Relaxed structures: Rh2Pt3Cu2

Hydrostatic pressure was applied to Rh2Pt3Cu2. The atoms and the lattice relaxed at each pressure.

Rh2Pt3Cu2 (R3m), relaxed in r2SCAN (VASP):
{"group": "R3m", "cell": {"a": 2.72, "c": 45.79}, "sites": [["Cu", "3a", 0, 0, 0.1413], ["Cu", "3a", 0, 0, 0.4323], ["Pt", "3a", 0, 0, 0.0002], ["Pt", "3a", 0, 0, 0.569], ["Pt", "3a", 0, 0, 0.7194], ["Rh", "3a", 0, 0, 0.2844], ["Rh", "3a", 0, 0, 0.8533]]}

Rh2Pt3Cu2 (R3m), at 4 GPa, relaxed in r2SCAN (VASP):
{"group": "R3m", "cell": {"a": 2.706, "c": 45.508}, "sites": [["Cu", "3a", 0, 0, 0.1412], ["Cu", "3a", 0, 0, 0.4324], ["Pt", "3a", 0, 0, 0.0004], ["Pt", "3a", 0, 0, 0.569], ["Pt", "3a", 0, 0, 0.7195], ["Rh", "3a", 0, 0, 0.2845], ["Rh", "3a", 0, 0, 0.8531]]}

Rh2Pt3Cu2 (R3m), at 4 GPa, relaxed in PBEsol (VASP):
{"group": "R3m", "cell": {"a": 2.69, "c": 45.22}, "sites": [["Cu", "3a", 0, 0, 0.1413], ["Cu", "3a", 0, 0, 0.4322], ["Pt", "3a", 0, 0, 0.0004], ["Pt", "3a", 0, 0, 0.5691], ["Pt", "3a", 0, 0, 0.7191], ["Rh", "3a", 0, 0, 0.2845], ["Rh", "3a", 0, 0, 0.8534]]}

Rh2Pt3Cu2 (R3m), at 8 GPa, relaxed in r2SCAN (VASP):
{"group": "R3m", "cell": {"a": 2.694, "c": 45.254}, "sites": [["Cu", "3a", 0, 0, 0.5675], ["Cu", "3a", 0, 0, 0.8589], ["Pt", "3a", 0, 0, 0.2804], ["Pt", "3a", 0, 0, 0.4311], ["Pt", "3a", 0, 0, 0.9995], ["Rh", "3a", 0, 0, 0.147], ["Rh", "3a", 0, 0, 0.7155]]}

Rh2Pt3Cu2 (R3m), at 8 GPa, relaxed in PBEsol (VASP):
{"group": "R3m", "cell": {"a": 2.678, "c": 44.976}, "sites": [["Cu", "3a", 0, 0, 0.1412], ["Cu", "3a", 0, 0, 0.4323], ["Pt", "3a", 0, 0, 0.0005], ["Pt", "3a", 0, 0, 0.569], ["Pt", "3a", 0, 0, 0.7193], ["Rh", "3a", 0, 0, 0.2846], ["Rh", "3a", 0, 0, 0.8532]]}

Rh2Pt3Cu2 (R3m), at 16 GPa, relaxed in r2SCAN (VASP):
{"group": "R3m", "cell": {"a": 2.671, "c": 44.798}, "sites": [["Cu", "3a", 0, 0, 0.5674], ["Cu", "3a", 0, 0, 0.8591], ["Pt", "3a", 0, 0, 0.2802], ["Pt", "3a", 0, 0, 0.4312], ["Pt", "3a", 0, 0, 0.9993], ["Rh", "3a", 0, 0, 0.1473], ["Rh", "3a", 0, 0, 0.7155]]}

Rh2Pt3Cu2 (R3m), at 16 GPa, relaxed in PBEsol (VASP):
{"group": "R3m", "cell": {"a": 2.657, "c": 44.543}, "sites": [["Cu", "3a", 0, 0, 0.5675], ["Cu", "3a", 0, 0, 0.859], ["Pt", "3a", 0, 0, 0.2805], ["Pt", "3a", 0, 0, 0.4311], ["Pt", "3a", 0, 0, 0.9994], ["Rh", "3a", 0, 0, 0.1471], ["Rh", "3a", 0, 0, 0.7154]]}
